Crystal record: LaScRhSi2 (I-4m2)

The starting structure is a calculated one from the Alexandria database (agm005019108).

Method
The geometry is from r2SCAN (our DFT code, 500 eV cutoff) under symmetry constraints. Values from PBEsol (our DFT code) follow a separate relaxation.

Computing times, on virtual CPUs of a shared AMD EPYC server
Method | k-points | One run
r2SCAN (our DFT code) | 9×9×9 | 50 s on 1 CPU
PBEsol (our DFT code) | 9×9×9 | 25 s on 1 CPU
LAK (VASP) | 9×9×9 | not given
r2SCAN-L (VASP) | 9×9×9 | not given
HSE06 (our DFT code) | 7×7×7 | 78 s on 2 CPUs
HSE12s+SOC (our DFT code) | 7×7×7 | 2.7 min on 8 CPUs
One run is the wall time to compute the 5-atom cell from scratch, at fixed geometry with those k-points, plus any analysis of its bands, orbitals and charges, which differs between methods.

The plasma energy is the unscreened one, from the bands' slopes on the Fermi surface, which was sampled on a fine grid of its own, and not on the k-mesh. It is not the plasmon's energy, which is shifted by transitions between bands. Among metals that have been measured, Drude fits to optical data mostly come within 10% of such values for simple and noble metals. They are up to about 40% lower for transition metals and their compounds, and lower still for strongly correlated ones. The mean over directions is a root mean square. The resistivity is only the part that phonons cause in a perfect, ordered crystal, by the Boltzmann equation with harmonic phonons and no thermal expansion. In tests, half of 74 compounds measured 1.1 to 2 times r2SCAN's value, or 1.2 to 2.1 times PBEsol's, in part from their defects. A quarter measured more, carbides often several times as much, and a few about a third less than was computed. The mean over directions is the inverse of the mean conductivity, and is near a polycrystal's value.

Properties
Formation energy (eV/atom): r2SCAN gives −0.965, PBEsol gives −0.940
Volume per atom (Å³): r2SCAN gives 19.58, PBEsol gives 18.99
Resistivity from phonons at 300 K (mean over directions), in μΩ cm: r2SCAN gives 64.8, PBEsol gives 60.5
Drude plasma energy (mean over directions), in eV: r2SCAN gives 3.08, PBEsol gives 2.80

It has no band gap in r2SCAN. It has none in HSE06 or HSE12s+SOC either.

Stability
At 0 K, r2SCAN finds no imaginary vibration in a supercell of 135 atoms, though the machine-learned potential PET-MAD-S 1.6 finds it unstable, with imaginary vibration in a supercell of 40 atoms (down to 30i cm⁻¹).

Structure
{"space_group": "I-4m2 (No. 119)", "abc_angstrom": [4.198, 4.198, 11.11], "angles": [90, 90, 90], "sites": [["Si", "4e", 0, 0, 0.3905], ["Sc", "2c", 0, 0.5, 0.25], ["Rh", "2d", 0.5, 0, 0.25], ["La", "2a", 0, 0, 0]]}